Monoclinic ZrTi3Nb3 from first principles

The starting structure is a calculated one from the Alexandria database (agm005989393).

Our DFT code relaxed the cell in r2SCAN, with our DFT code's soft PAW datasets, plane waves to 500 eV, Gaussian smearing of 0.1 eV. That geometry also served for the hybrid HSE06 (our DFT code). A copy was also relaxed with PBEsol (our DFT code).

Computing times, on virtual CPUs of a shared AMD EPYC server
Method | k-points | One run
r2SCAN (our DFT code) | 5×7×4 | 2 min on 1 CPU
r2SCAN (VASP) | 5×7×4 | not given
PBEsol (our DFT code) | 5×7×4 | 86 s on 1 CPU
rMS-RPBEl (VASP) | 5×7×4 | not given
r2SCAN (our DFT code, second run) | 5×7×4 | 1.7 min on 1 CPU
HSE06 (our DFT code) | 5×7×4 | 87 s on 8 CPUs
One run is the wall time to compute the 14-atom cell from scratch, at fixed geometry with those k-points, plus any analysis of its bands, orbitals and charges, which differs between methods.

HSE06 tends to make a metal's bands too wide and its moments too large, so a GGA is often nearer to measurement. The density of states is a broadened average over interpolated bands, and can be 20% or more from the value at the Fermi level itself.

The crystal is monoclinic (P21/m). Its primitive cell in extended XYZ format, in Å:
14
Lattice="7.2618 0 0.0103 0 4.7746 0 -3.2926 0 7.4102" pbc="T T T"
Ti 1.448 3.581 1.426
Ti 2.522 1.194 5.994
Ti 0.12 3.581 6.677
Ti 3.849 1.194 0.744
Ti 6.149 3.581 0.308
Ti -2.18 1.194 7.113
Zr -0.528 3.581 3.539
Zr 4.497 1.194 3.881
Nb 2.2 3.581 4.425
Nb 1.769 1.194 2.995
Nb 4.066 3.581 2.091
Nb -0.096 1.194 5.329
Nb 4.557 3.581 5.644
Nb -0.588 1.194 1.777

Property | Method and value
Formation energy (eV/atom) | r2SCAN gives 0.074, PBEsol gives 0.060
Volume per atom (Å³) | r2SCAN gives 18.36, PBEsol gives 17.67
Bulk modulus (GPa) | PBEsol gives 129
Density of states within 0.4 eV of E_F (states/eV per atom) | r2SCAN gives 1.36, HSE06 gives 1.00, PBEsol gives 1.50
Shear modulus (GPa) | PBEsol gives 24
Debye temperature from elasticity (K) | PBEsol gives 241

It has no band gap in r2SCAN, and the states at the Fermi level are mainly Ti d and Nb d. It has none in HSE06 either.

At 0 K, PBEsol finds no imaginary vibration at the zone centre, though the machine-learned potential MACE-MPA-0 finds it unstable, with imaginary vibration at the zone centre (down to 50i cm⁻¹). In r2SCAN it is unstable against its elements.